Relaxed structures: TaMo2ReS8

In TaMo2ReS8, one S atom in 16 (next to 1 Mo and 2 Ta) was replaced by N, Cl or Br. All runs used one cell of 24 atoms, in which the atoms and the lattice relaxed.

TaMo2ReS8 (Pmm2), relaxed in r2SCAN+D3(BJ) (VASP):
{"group": "Pmm2", "cell": {"a": 3.236, "b": 11.975, "c": 5.558}, "sites": [["Mo", "1a", 0, 0, 0.666], ["Mo", "1b", 0, 0.5, 0.3287], ["Re", "1d", 0.5, 0.5, 0.8371], ["S", "2g", 0, 0.1306, 0.3362], ["S", "2g", 0, 0.3752, 0.6705], ["S", "2h", 0.5, 0.1289, 0.8291], ["S", "2h", 0.5, 0.3719, 0.1646], ["Ta", "1c", 0.5, 0, 0.1675]]}

TaMo2ReS8 (Pmm2), relaxed in rev-vdW-DF2 (VASP):
{"group": "Pmm2", "cell": {"a": 3.227, "b": 11.941, "c": 5.555}, "sites": [["Mo", "1a", 0, 0, 0.6666], ["Mo", "1b", 0, 0.5, 0.3281], ["Re", "1d", 0.5, 0.5, 0.8373], ["S", "2g", 0, 0.1324, 0.3371], ["S", "2g", 0, 0.3729, 0.6694], ["S", "2h", 0.5, 0.1308, 0.8292], ["S", "2h", 0.5, 0.3697, 0.1646], ["Ta", "1c", 0.5, 0, 0.1673]]}

N substituting for S (next to 1 Mo and 2 Ta) in TaMo2ReS8 (Pmm2), 1 in 16, relaxed in r2SCAN+D3(BJ) (VASP):
24
Lattice="-3.219 -0.0045 -5.532 3.219 -0.0045 -5.532 0 -11.9921 -0.0099" pbc="T T T"
N 0 -10.97 -9.241
Mo 0 -5.988 -9.245
S 0 -1.701 -9.209
Mo 0 -11.961 -7.501
S 0 -7.49 -7.356
S 0 -4.493 -7.349
S -1.59 -10.414 -6.505
S 1.59 -10.414 -6.505
S -1.595 -1.48 -6.476
S 1.595 -1.48 -6.476
Re -1.614 -5.996 -6.431
Re 1.614 -5.996 -6.431
Ta -1.688 -11.93 -4.556
Ta 1.688 -11.93 -4.556
S -1.614 -7.532 -4.617
S 1.614 -7.532 -4.617
S -1.607 -4.448 -4.624
S 1.607 -4.448 -4.624
S 0 -10.378 -3.696
Mo 0 -5.993 -3.714
S 0 -1.507 -3.672
Mo 0 -11.941 -1.855
S 0 -7.491 -1.824
S 0 -4.484 -1.826

N substituting for S (next to 1 Mo and 2 Ta) in TaMo2ReS8 (Pmm2), 1 in 16, relaxed in rev-vdW-DF2 (VASP):
24
Lattice="-3.2126 -0.0038 -5.5318 3.2126 -0.0038 -5.5318 0 -11.9658 -0.0083" pbc="T T T"
N 0 -10.943 -9.235
Mo 0 -5.971 -9.248
S 0 -1.707 -9.204
Mo 0 -11.94 -7.487
S 0 -7.493 -7.358
S 0 -4.455 -7.351
S -1.593 -10.374 -6.506
S 1.593 -10.374 -6.506
S -1.596 -1.499 -6.474
S 1.596 -1.499 -6.474
Re -1.615 -5.979 -6.427
Re 1.615 -5.979 -6.427
Ta -1.674 -11.904 -4.559
Ta 1.674 -11.904 -4.559
S -1.611 -7.536 -4.615
S 1.611 -7.536 -4.615
S -1.604 -4.41 -4.621
S 1.604 -4.41 -4.621
S 0 -10.335 -3.687
Mo 0 -5.976 -3.715
S 0 -1.528 -3.67
Mo 0 -11.919 -1.856
S 0 -7.498 -1.83
S 0 -4.444 -1.831

Cl substituting for S (next to 1 Mo and 2 Ta) in TaMo2ReS8 (Pmm2), 1 in 16, relaxed in r2SCAN+D3(BJ) (VASP):
24
Lattice="-3.2326 -0.0018 -5.5521 3.2326 -0.0018 -5.5521 0 -12.0642 -0.0038" pbc="T T T"
Mo 0 -6.023 -9.285
Cl 0 -10.453 -9.248
S 0 -1.555 -9.239
S 0 -7.502 -7.372
S 0 -4.536 -7.376
Mo 0 -0.016 -7.384
S -1.621 -10.532 -6.502
S 1.621 -10.532 -6.502
Re -1.633 -6.021 -6.454
Re 1.633 -6.021 -6.454
S -1.602 -1.577 -6.499
S 1.602 -1.577 -6.499
S -1.615 -7.554 -4.638
S 1.615 -7.554 -4.638
S -1.618 -4.484 -4.637
S 1.618 -4.484 -4.637
Ta -1.596 -0.032 -4.647
Ta 1.596 -0.032 -4.647
S 0 -10.519 -3.685
Mo 0 -6.02 -3.729
S 0 -1.598 -3.697
S 0 -7.517 -1.836
S 0 -4.52 -1.837
Mo 0 -0.026 -1.845

Cl substituting for S (next to 1 Mo and 2 Ta) in TaMo2ReS8 (Pmm2), 1 in 16, relaxed in rev-vdW-DF2 (VASP):
24
Lattice="-3.2226 -0.0017 -5.5497 3.2226 -0.0017 -5.5497 0 -12.0514 -0.0037" pbc="T T T"
Mo 0 -6.015 -9.286
Cl 0 -10.435 -9.239
S 0 -1.582 -9.23
S 0 -7.512 -7.37
S 0 -4.508 -7.374
Mo 0 -0.017 -7.382
S -1.617 -10.502 -6.499
S 1.617 -10.502 -6.499
S -1.598 -1.593 -6.497
S 1.598 -1.593 -6.497
Re -1.637 -6.013 -6.447
Re 1.637 -6.013 -6.447
S -1.61 -7.568 -4.635
S 1.61 -7.568 -4.635
S -1.614 -4.453 -4.634
S 1.614 -4.453 -4.634
Ta -1.593 -0.032 -4.643
Ta 1.593 -0.032 -4.643
S 0 -10.486 -3.68
Mo 0 -6.012 -3.732
S 0 -1.618 -3.691
S 0 -7.536 -1.845
S 0 -4.485 -1.845
Mo 0 -0.026 -1.845

Br substituting for S (next to 1 Mo and 2 Ta) in TaMo2ReS8 (Pmm2), 1 in 16, relaxed in r2SCAN+D3(BJ) (VASP):
24
Lattice="-3.2336 0.0044 -5.5486 3.2336 0.0044 -5.5486 0 -12.199 0.01" pbc="T T T"
Br 0 -10.444 -9.217
Mo 0 -6.063 -9.244
S 0 -1.557 -9.231
Mo 0 -0.038 -7.367
S 0 -7.522 -7.306
S 0 -4.597 -7.311
S -1.623 -10.695 -6.477
S 1.623 -10.695 -6.477
Re -1.75 -6.062 -6.502
Re 1.75 -6.062 -6.502
S -1.605 -1.603 -6.495
S 1.605 -1.603 -6.495
S -1.611 -7.578 -4.641
S 1.611 -7.578 -4.641
S -1.618 -4.546 -4.634
S 1.618 -4.546 -4.634
Ta -1.589 -0.061 -4.642
Ta 1.589 -0.061 -4.642
S 0 -10.685 -3.667
Mo 0 -6.065 -3.654
S 0 -1.628 -3.694
S 0 -7.665 -1.874
S 0 -4.471 -1.872
Mo 0 -0.058 -1.844

Br substituting for S (next to 1 Mo and 2 Ta) in TaMo2ReS8 (Pmm2), 1 in 16, relaxed in rev-vdW-DF2 (VASP):
24
Lattice="-3.2258 0.0033 -5.5464 3.2258 0.0033 -5.5464 0 -12.1988 0.0075" pbc="T T T"
Br 0 -10.438 -9.213
Mo 0 -6.065 -9.243
S 0 -1.586 -9.223
Mo 0 -0.04 -7.367
S 0 -7.543 -7.308
S 0 -4.576 -7.314
S -1.62 -10.677 -6.478
S 1.62 -10.677 -6.478
Re -1.749 -6.063 -6.498
Re 1.749 -6.063 -6.498
S -1.603 -1.621 -6.494
S 1.603 -1.621 -6.494
S -1.607 -7.597 -4.64
S 1.607 -7.597 -4.64
S -1.614 -4.528 -4.633
S 1.614 -4.528 -4.633
Ta -1.587 -0.061 -4.639
Ta 1.587 -0.061 -4.639
S 0 -10.665 -3.667
Mo 0 -6.065 -3.653
S 0 -1.647 -3.689
S 0 -7.691 -1.876
S 0 -4.444 -1.874
Mo 0 -0.056 -1.845
